Relaxed structures from a DFT study of C on O's site in SiO2 (P3221)

They can include metastable forms and reference structures, such as a clean host or a free molecule. Learned potentials proposed many of the starting structures, and made any amorphous part.

A periodic cell (1 C, 47 O and 24 Si atoms, charge +4), relaxed in DD-RSH-CAM:
72
Lattice="-4.9196 -8.521 0 -9.8392 0 0 0 0 -10.8317" pbc="T T T"
Si -6.192 -2.165 -10.733
O -7.159 -6.348 -10.334
O -4.743 -7.17 -10.18
Si -6.244 -7.596 -10.002
O -4.804 -2.05 -9.983
O -9.664 -1.503 -10.009
O -12.361 -6.058 -9.882
O -2.256 -2.399 -9.914
O -9.699 -6.387 -9.7
O -7.303 -2.452 -9.629
Si -11.097 -6.447 -9.016
Si -3.585 -2.38 -9.05
Si -8.638 -2.049 -8.892
O -6.606 -8.182 -8.591
O -3.633 -3.863 -8.432
O -9.318 -3.363 -8.257
O -11.292 -7.801 -8.231
O -3.505 -1.328 -7.866
C -5.318 -5.456 -7.789
O -11.352 -5.198 -7.831
O -8.351 -0.91 -7.769
O -6.407 -5.283 -7.742
Si -3.237 -5.022 -7.462
Si -2.582 -0.149 -7.331
Si -12.332 -8.315 -7.142
Si -10.111 -4.151 -7.148
O -13.108 -6.839 -6.762
O -8.387 -7.503 -6.708
O -9.208 -5.124 -6.328
O -11.015 -3.209 -6.294
O -1.595 -0.657 -6.195
O -3.629 -4.682 -5.958
O -6.7 -0.175 -5.771
Si -8.621 -6.405 -5.583
Si -1.233 -1.931 -5.323
Si -3.598 -6.117 -5.231
O -7.301 -6.04 -4.796
O -9.653 -1.656 -4.657
O -9.693 -6.875 -4.469
O -4.868 -6.698 -4.541
O -4.682 -1.292 -4.355
Si -6.184 -0.865 -4.435
O -12.186 -6.154 -4.314
O -2.31 -2.304 -4.226
O -7.137 -2.062 -4.065
Si -6.226 -6.436 -3.704
Si -10.901 -6.554 -3.513
Si -8.644 -2.103 -3.523
Si -3.645 -2.101 -3.42
O -11.334 -8.209 -3.123
O -9.023 -3.553 -3.009
O -6.675 -7.746 -2.88
O -4.246 -3.458 -2.88
O -6.008 -5.306 -2.627
O -10.669 -5.473 -2.381
O -8.596 -1.017 -2.325
O -3.32 -1.197 -2.131
Si -9.868 -4.171 -1.82
Si -5.144 -4.245 -1.823
Si -7.42 -0.112 -1.775
Si -7.59 -8.35 -1.742
O -12.859 -7.213 -1.337
O -8.694 -7.354 -1.168
O -10.725 -2.942 -1.193
O -6.127 -3.289 -1.021
O -4.201 -4.992 -0.758
O -8.931 -4.754 -0.672
O -6.53 -0.781 -0.665
O -1.645 -0.27 -0.411
Si -13.486 -6.335 -0.165
Si -8.641 -6.179 -0.062
Si -1.109 -1.908 -0.012

A periodic cell (48 O and 24 Si atoms), relaxed in DD-RSH-CAM:
72
Lattice="-4.9196 -8.521 0 -9.8392 0 0 0 0 -10.8317" pbc="T T T"
Si -8.521 -6.298 -10.829
O -12.038 -6.074 -10.15
O -7.106 -6.049 -10.157
O -9.595 -1.796 -10.154
O -4.689 -1.809 -10.142
O -4.657 -6.769 -9.722
O -9.566 -6.72 -9.702
O -7.144 -2.526 -9.729
O -2.224 -2.47 -9.731
Si -10.985 -6.487 -9.027
Si -6.066 -6.497 -9.038
Si -8.547 -2.232 -9.035
Si -3.629 -2.223 -9.029
O -11.444 -7.829 -8.31
O -6.557 -7.83 -8.323
O -9.038 -3.552 -8.301
O -4.088 -3.568 -8.308
O -5.939 -5.34 -7.954
O -8.401 -1.062 -7.967
O -10.888 -5.328 -7.937
O -3.509 -1.057 -7.95
Si -7.504 -8.501 -7.234
Si -5.024 -4.263 -7.226
Si -9.979 -4.241 -7.216
Si -7.473 0 -7.235
O -8.424 -7.395 -6.557
O -13.315 -7.431 -6.534
O -10.92 -3.158 -6.531
O -5.959 -3.188 -6.523
O -4.12 -4.961 -6.119
O -9.073 -4.926 -6.098
O -6.585 -0.708 -6.122
O -1.692 -0.675 -6.111
Si -8.582 -6.283 -5.425
Si -3.65 -6.308 -5.42
Si -6.112 -2.05 -5.417
Si -1.206 -2.022 -5.42
O -12.113 -6.043 -4.667
O -7.187 -6.027 -4.707
O -9.632 -1.782 -4.73
O -4.72 -1.796 -4.693
O -4.735 -6.786 -4.355
O -9.648 -6.776 -4.348
O -7.182 -2.507 -4.33
O -2.249 -2.473 -4.306
Si -11.031 -6.528 -3.606
Si -6.122 -6.515 -3.626
Si -8.584 -2.249 -3.625
Si -3.656 -2.247 -3.601
O -11.502 -7.885 -2.924
O -6.621 -7.858 -2.941
O -9.07 -3.594 -2.931
O -4.11 -3.607 -2.912
O -10.862 -5.411 -2.483
O -5.941 -5.393 -2.508
O -8.445 -1.115 -2.514
O -3.532 -1.117 -2.484
Si -9.953 -4.299 -1.806
Si -5.026 -4.299 -1.807
Si -7.504 -0.041 -1.814
Si -2.586 -0.029 -1.811
O -13.329 -7.458 -1.114
O -8.407 -7.467 -1.076
O -10.883 -3.226 -1.089
O -5.953 -3.213 -1.108
O -8.999 -4.964 -0.718
O -4.104 -4.977 -0.699
O -6.592 -0.737 -0.712
O -1.626 -0.724 -0.746
Si -13.45 -6.321 -0.006
Si -11.003 -2.055 -0.015
Si -6.094 -2.073 -0.005

A periodic cell (1 C, 47 O and 24 Si atoms, charge +2), relaxed in HSE06:
72
Lattice="-4.9196 -8.521 0 -9.8392 0 0 0 0 -10.8317" pbc="T T T"
Si -8.324 -6.371 -10.708
O -4.425 -1.526 -10.364
O -11.853 -6.137 -10.3
O -9.208 -2.013 -10.253
O -6.965 -5.919 -9.893
O -1.941 -2.34 -9.659
O -9.407 -6.708 -9.571
O -4.449 -6.684 -9.594
O -6.673 -2.616 -9.344
Si -3.415 -1.979 -9.174
Si -10.896 -6.452 -9.042
Si -5.867 -6.553 -8.889
Si -8.366 -2.303 -8.937
O -4.195 -3.295 -8.598
O -11.379 -7.779 -8.261
O -6.348 -7.892 -8.191
O -8.812 -3.644 -8.205
Si -5.693 -3.342 -8.056
O -10.936 -5.203 -8.018
O -3.471 -0.92 -7.978
O -8.294 -1.073 -7.945
C -5.488 -5.177 -7.576
Si -12.407 -8.409 -7.21
Si -10.011 -4.168 -7.214
Si -7.473 -8.416 -7.146
O -13.536 -7.358 -6.746
O -10.93 -2.96 -6.687
O -6.099 -2.628 -6.728
O -8.353 -7.184 -6.621
O -4.81 -5.15 -6.51
O -9.257 -4.829 -5.969
O -1.808 -0.581 -5.911
O -6.746 -0.361 -5.861
Si -3.932 -6.372 -5.529
Si -8.767 -6.239 -5.378
Si -1.243 -1.996 -5.391
Si -6.167 -1.772 -5.335
O -12.421 -5.98 -4.761
O -9.65 -1.783 -4.701
O -4.709 -1.651 -4.686
O -9.954 -6.918 -4.545
O -5.036 -6.732 -4.479
O -7.502 -5.933 -4.448
O -2.289 -2.613 -4.33
O -7.164 -2.501 -4.314
Si -11.281 -6.575 -3.712
Si -8.61 -2.342 -3.605
Si -3.681 -2.275 -3.596
Si -6.324 -6.511 -3.535
O -6.675 -7.956 -2.963
O -11.74 -7.946 -2.989
O -9.078 -3.751 -3.003
O -4.278 -3.659 -3.023
O -10.953 -5.507 -2.556
O -8.514 -1.296 -2.38
O -3.486 -1.258 -2.353
O -6.008 -5.489 -2.337
Si -9.901 -4.51 -1.849
Si -5.039 -4.338 -1.784
Si -7.637 -0.107 -1.775
Si -2.435 -0.198 -1.733
O -13.469 -7.505 -1.085
O -10.773 -3.497 -0.954
O -5.934 -3.227 -1
O -8.833 -5.213 -0.859
O -1.262 -0.903 -0.889
O -8.079 -7.694 -0.739
O -4.002 -4.93 -0.704
O -6.69 -0.733 -0.583
Si -13.346 -6.301 -0.028
Si -10.713 -2.193 -0.042
Si -5.873 -1.976 -0.031

A periodic cell (1 C, 47 O and 24 Si atoms, charge +2), relaxed in DD-RSH-CAM:
72
Lattice="-4.9196 -8.521 0 -9.8392 0 0 0 0 -10.8317" pbc="T T T"
Si -8.341 -6.426 -10.729
O -4.451 -1.525 -10.364
O -11.917 -6.117 -10.239
O -9.239 -2.012 -10.192
O -7.028 -5.955 -9.878
O -1.977 -2.332 -9.716
O -9.466 -6.733 -9.649
O -4.519 -6.677 -9.636
O -6.663 -2.611 -9.328
Si -3.421 -1.951 -9.202
Si -10.9 -6.421 -9.052
Si -5.901 -6.536 -8.902
Si -8.35 -2.266 -8.92
O -4.207 -3.218 -8.588
O -11.387 -7.688 -8.215
O -6.348 -7.824 -8.131
O -10.836 -5.163 -8.075
O -8.776 -3.566 -8.146
Si -5.687 -3.301 -8.049
O -8.222 -1.022 -7.982
O -3.418 -0.878 -8.043
C -5.472 -5.152 -7.608
Si -12.385 -8.376 -7.201
Si -9.953 -4.172 -7.209
Si -7.455 -8.427 -7.143
O -13.525 -7.38 -6.702
O -6.092 -2.628 -6.717
O -4.789 -5.167 -6.565
O -10.891 -3.03 -6.632
O -8.353 -7.267 -6.546
O -9.201 -4.893 -6.023
O -1.792 -0.658 -5.971
O -6.721 -0.371 -5.892
Si -3.967 -6.371 -5.535
Si -8.79 -6.281 -5.369
Si -1.269 -2.043 -5.389
Si -6.191 -1.775 -5.345
O -12.491 -6.021 -4.714
O -10.026 -6.877 -4.581
O -9.729 -1.832 -4.636
O -4.774 -1.679 -4.646
O -5.116 -6.682 -4.542
O -7.577 -5.991 -4.393
O -2.365 -2.608 -4.381
O -7.234 -2.464 -4.372
Si -11.306 -6.545 -3.704
Si -8.627 -2.324 -3.599
Si -3.703 -2.251 -3.596
Si -6.343 -6.487 -3.538
O -4.266 -3.594 -2.953
O -11.704 -7.886 -2.922
O -6.622 -7.901 -2.9
O -9.031 -3.708 -2.936
O -10.93 -5.443 -2.613
O -5.992 -5.432 -2.402
O -8.482 -1.24 -2.439
O -3.436 -1.208 -2.413
Si -9.866 -4.522 -1.852
Si -5.026 -4.34 -1.781
Si -7.606 -0.109 -1.77
Si -2.387 -0.206 -1.736
O -13.413 -7.547 -1.028
O -8.835 -5.32 -0.923
O -10.683 -3.538 -0.9
O -5.891 -3.278 -0.931
O -1.244 -0.979 -0.938
O -4.01 -5.005 -0.752
O -8.016 -7.754 -0.698
O -6.704 -0.816 -0.612
Si -13.367 -6.326 -0.017
Si -10.703 -2.219 -0.038
Si -5.874 -2.006 -0.019
